Monoclinic KFeV2O7 from first principles

The starting structure is that of CsCrV2O7 (P2/c), with Cr replaced by Fe, and Cs replaced by K.

VASP relaxed the atoms and the lattice in PBE+U, with PBE PAW potentials (O, K_sv, V_pv, Fe_pv), a 520 eV cutoff, Gaussian smearing of 0.05 eV, U = 3.25 eV on V d, U = 5.3 eV on Fe d and 3×5×3 k-points along the computed cell's own vectors. r2SCAN was run once at that geometry, with no U, from the same starting spins. The spins are collinear and spin–orbit coupling is left out, so no moment has an orbital part. An atom's moment is the part within a sphere round it, so the atoms' moments needn't add up to the cell's. In a test, such moments on V to Ni lay typically 0.2 to 0.4 μB from measured ordered moments. In a test, a search of spin orders like the one below ended with antiparallel spins for three in four known antiferromagnets, and with parallel ones for seven in eight ferromagnets.

Computing times, on virtual CPUs of a shared Intel Xeon server
Method | k-points | Work | Runs | Total CPU time
PBE+U (VASP) | 3×5×3 | 1 cell of 22 atoms, relaxed | 5 | 90 min
r2SCAN (VASP) | 3×5×3 | 1 cell of 22 atoms, fixed geometry | 1 | 58 min
A total includes any relaxation, mostly from another method's geometry, and further runs for band edges, spin states, other properties or references, whose cells and meshes can differ.

The PBE+U formation energy is against the pure elements, each relaxed by the same method but with no U on V or Fe. It includes the fitted corrections of Wang et al. (2021) that the Materials Project uses: −0.687 eV for each O, −1.700 eV for each V and −2.256 eV for each Fe. In a test on known compounds, such values lay typically 0.05 eV per atom from measured enthalpies, and over 0.18 in one case of ten. It doesn't show whether the crystal is stable against other compounds.

The crystal is monoclinic (P2/c). Its 22-atom cell in JSON:
{"lattice_angstrom": [[8.3049, 0.0, -0.2163], [0.0, 4.972, 0.0], [-1.2411, 0.0, 6.8994]], "species": ["O", "O", "O", "O", "O", "O", "O", "O", "O", "O", "O", "O", "O", "O", "K", "K", "V", "V", "V", "V", "Fe", "Fe"], "fractional": [[0.3538, 0.133, 0.8843], [0.6462, 0.133, 0.6157], [0.6462, 0.867, 0.1157], [0.3538, 0.867, 0.3843], [0.1146, 0.8442, 0.6145], [0.8854, 0.8442, 0.8855], [0.8854, 0.1558, 0.3855], [0.1146, 0.1558, 0.1145], [0.788, 0.3217, 0.0206], [0.212, 0.3217, 0.4794], [0.212, 0.6783, 0.9794], [0.788, 0.6783, 0.5206], [0.0, 0.2832, 0.75], [0.0, 0.7168, 0.25], [0.5, 0.5982, 0.75], [0.5, 0.4018, 0.25], [0.173, 0.997, 0.878], [0.827, 0.997, 0.622], [0.827, 0.003, 0.122], [0.173, 0.003, 0.378], [0.0, 0.5, 0.0], [0.0, 0.5, 0.5]]}

Spin moments in μB, in the same order of atoms:
PBE+U: 0.01 −0.01 0.01 −0.01 −0.07 0.07 −0.07 0.07 0.07 −0.07 0.07 −0.07 0.00 0.00 0.00 0.00 0.00 0.00 0.00 0.00 4.28 −4.28
r2SCAN: 0.01 −0.01 0.01 −0.01 −0.09 0.09 −0.09 0.09 0.09 −0.09 0.09 −0.09 0.00 0.00 0.00 0.00 −0.01 0.01 −0.01 0.01 4.09 −4.09

Property | Method and value
Net spin moment of the 22-atom cell | PBE+U gives 0.00 μB, r2SCAN gives 0.00 μB
Formation energy | PBE+U gives −2.212 eV/atom
Volume | PBE+U gives 12.89 Å³ per atom

In PBE+U the state given has antiparallel spins that cancel, and a gap at the computed k-points. Its spins started with sizes of 5 μB on Fe. The crystal was first relaxed from a start with parallel spins, and one other pattern of signs was then tried at that geometry. That lay 30 meV per atom of Fe below the first state, so it was relaxed in its turn and is the one given. The first had parallel spins, with a net moment of 10.00 μB for this cell. An order that wasn't tried may lie lower. The relaxation kept the symmetry of the atoms and their starting spins. Any distortions of under 0.02 Å were then averaged out.